Relaxed structures: BaNi2Ga2

One point defect at a time was put into BaNi2Ga2: Ni vacancy; B interstitial. The perfect cell has 25 atoms. Its lattice was held, and the atoms relaxed.

BaNi2Ga2 (I4/mmm), relaxed in r2SCAN:
{"group": "I4/mmm", "cell": {"a": 4.169, "c": 11.194}, "sites": [["Ba", "2a", 0, 0, 0], ["Ga", "4d", 0, 0.5, 0.25], ["Ni", "4e", 0, 0, 0.3627]]}

BaNi2Ga2 (I4/mmm), relaxed in PBEsol:
{"group": "I4/mmm", "cell": {"a": 4.154, "c": 10.63}, "sites": [["Ba", "2a", 0, 0, 0], ["Ga", "4d", 0, 0.5, 0.25], ["Ni", "4e", 0, 0, 0.3743]]}

A neutral Ni vacancy in BaNi2Ga2 (I4/mmm), 25-atom cell, relaxed in r2SCAN:
{"group": "I4", "cell": {"a": 9.321, "c": 11.194}, "sites": [["Ba", "2a", 0, 0, 0.8074], ["Ba", "8c", 0.0873, 0.7121, 0.3002], ["Ga", "4b", 0, 0.5, 0.0522], ["Ga", "8c", 0.107, 0.2038, 0.5623], ["Ga", "8c", 0.109, 0.2195, 0.0443], ["Ni", "2a", 0, 0, 0.0995], ["Ni", "8c", 0.0917, 0.7022, 0.6734], ["Ni", "8c", 0.1024, 0.6961, 0.9355]]}

A neutral Ni vacancy in BaNi2Ga2 (I4/mmm), 25-atom cell, relaxed in PBEsol (doubtful: a reported test of magnetic order or of stability may not show what is said of it):
{"group": "I4", "cell": {"a": 9.289, "c": 10.63}, "sites": [["Ba", "2a", 0, 0, 0.808], ["Ba", "8c", 0.0844, 0.7179, 0.3004], ["Ga", "4b", 0, 0.5, 0.0525], ["Ga", "8c", 0.1067, 0.2042, 0.5642], ["Ga", "8c", 0.1104, 0.2201, 0.0416], ["Ni", "2a", 0, 0, 0.1011], ["Ni", "8c", 0.0914, 0.701, 0.6842], ["Ni", "8c", 0.1007, 0.6951, 0.9246]]}

A neutral B interstitial in BaNi2Ga2 (I4/mmm), 25-atom cell, relaxed in r2SCAN:
{"group": "I4/m", "cell": {"a": 9.321, "c": 11.194}, "sites": [["B", "2b", 0, 0, 0.5], ["Ba", "2a", 0, 0, 0], ["Ba", "8h", 0.0928, 0.6971, 0.5], ["Ga", "4d", 0, 0.5, 0.25], ["Ga", "16i", 0.1076, 0.2088, 0.2483], ["Ni", "4e", 0, 0, 0.3373], ["Ni", "16i", 0.0951, 0.7029, 0.1335]]}

A neutral B interstitial in BaNi2Ga2 (I4/mmm), 25-atom cell, relaxed in PBEsol:
{"group": "I4/m", "cell": {"a": 9.289, "c": 10.63}, "sites": [["B", "2b", 0, 0, 0.5], ["Ba", "2a", 0, 0, 0], ["Ba", "8h", 0.089, 0.7018, 0.5], ["Ga", "4d", 0, 0.5, 0.25], ["Ga", "16i", 0.109, 0.2118, 0.2452], ["Ni", "4e", 0, 0, 0.3286], ["Ni", "16i", 0.0952, 0.7018, 0.1207]]}
